Relaxed structures: Ta3Ti

Films of Ta3Ti with (010) faces were cut to different thicknesses. Each has the bulk's composition, and bare surfaces. Indices refer to the conventional cell of the ordered crystal (Cmmm). On the cubic axes of the simpler crystal in which Ti and Ta aren't told apart, (010) is of the type {110}. The in-plane lattice was held at the bulk's, and all atoms relaxed.

The (010) surface of Ta3Ti (Cmmm), 4.7 Å film, relaxed in PBE (VASP):
8
Lattice="9.3379 0 0 0 3.3182 0 0 0 15.327" pbc="T T F"
Ta 0 0 6.586
Ti 4.669 0 6.633
Ta 2.328 1.659 6.613
Ta 7.01 1.659 6.613
Ta 2.328 0 8.714
Ta 7.01 0 8.714
Ta 0 1.659 8.741
Ti 4.669 1.659 8.694

The (010) surface of Ta3Ti (Cmmm), 7.0 Å film, relaxed in PBE (VASP):
12
Lattice="9.3379 0 0 0 3.3182 0 0 0 17.6539" pbc="T T F"
Ta 0 0 6.556
Ti 4.669 0 6.62
Ta 2.292 1.659 6.6
Ta 7.046 1.659 6.6
Ta 2.346 0 8.827
Ta 6.992 0 8.827
Ta 0 1.659 8.827
Ti 4.669 1.659 8.827
Ti 4.669 0 11.034
Ta 0 0 11.098
Ta 2.292 1.659 11.054
Ta 7.046 1.659 11.054

The (010) surface of Ta3Ti (Cmmm), 9.3 Å film, relaxed in PBE (VASP):
16
Lattice="9.3379 0 0 0 3.3182 0 0 0 19.9809" pbc="T T F"
Ta 0 0 6.59
Ti 4.669 0 6.582
Ta 2.306 1.659 6.623
Ta 7.032 1.659 6.623
Ta 2.353 0 8.825
Ta 6.985 0 8.825
Ta 0 1.659 8.818
Ti 4.669 1.659 8.785
Ta 0 0 11.163
Ti 4.669 0 11.196
Ta 2.353 1.659 11.156
Ta 6.985 1.659 11.156
Ta 2.306 0 13.358
Ta 7.032 0 13.358
Ta 0 1.659 13.391
Ti 4.669 1.659 13.399
